Crystal record: CdHgCu4Si2Se8 (Pm)

CdHgCu4Si2Se8 was derived from MgCu2SiSe4 (Pmn21) by replacing 50% of the Mg by Cd in an ordered pattern, then replacing Mg by Hg.

The geometry is from PBEsol (VASP, 500 eV cutoff) under symmetry constraints. Single-point runs followed with the hybrid HSE06 (VASP). Values from the machine-learned potential PET-OMat-S+D3(BJ) follow a separate relaxation.

Computing times, on virtual CPUs of a shared server
Method | k-points | One run
PBEsol (VASP) | 3×4×4 | 3.2 min on 6 CPUs
mBJ (VASP) | 3×4×4 | 26 min on 6 CPUs
HSE06 (VASP) | 2×2×2 | 8.9 min on 8 CPUs
PET-OMat-S+D3(BJ) | n/a | under 1 s on 1 CPU
One run is the wall time to compute the 16-atom cell from scratch, at fixed geometry with those k-points, plus any analysis of its bands, orbitals and charges, which differs between methods.

Spin-orbit coupling is left out of the properties listed below, though the crystal holds Hg.

The crystal is monoclinic (Pm). Its primitive cell in POSCAR format:
CdHgCu4Si2Se8
1.0
7.9867 0 0
0 -0.0029 -6.7647
0 6.5342 0.0024
Cd Hg Si Cu Se
1 1 2 4 8
Direct
0.5 0.6503 0.9995
0 0.3523 0.5047
0.5 0.3224 0.4966
0 0.6773 0.9976
0.249 0.174 0.0045
0.751 0.174 0.0045
0.253 0.8255 0.5037
0.747 0.8255 0.5037
0.2712 0.155 0.3678
0.7288 0.155 0.3678
0.2293 0.8434 0.8678
0.7707 0.8434 0.8678
0.5 0.2903 0.8495
0 0.7139 0.3501
0.5 0.6516 0.404
0 0.3462 0.9101

Band gap (eV): PBEsol gives 0.15, HSE06 gives 1.29
Formation energy (eV/atom): PBEsol gives −0.321, PET-OMat-S+D3(BJ) gives −0.285
Volume per atom (Å³): PBEsol gives 22.06, PET-OMat-S+D3(BJ) gives 22.17
Bulk modulus (GPa): PET-OMat-S+D3(BJ) gives 67

The PBEsol gap is so narrow that the bands may be crossed or inverted. Local-orbital PBE in the program SIESTA disagrees on the volume per atom, giving 23.82 Å³.

At 0 K, PET-OMat-S+D3(BJ) finds no imaginary vibration in a supercell of 64 atoms.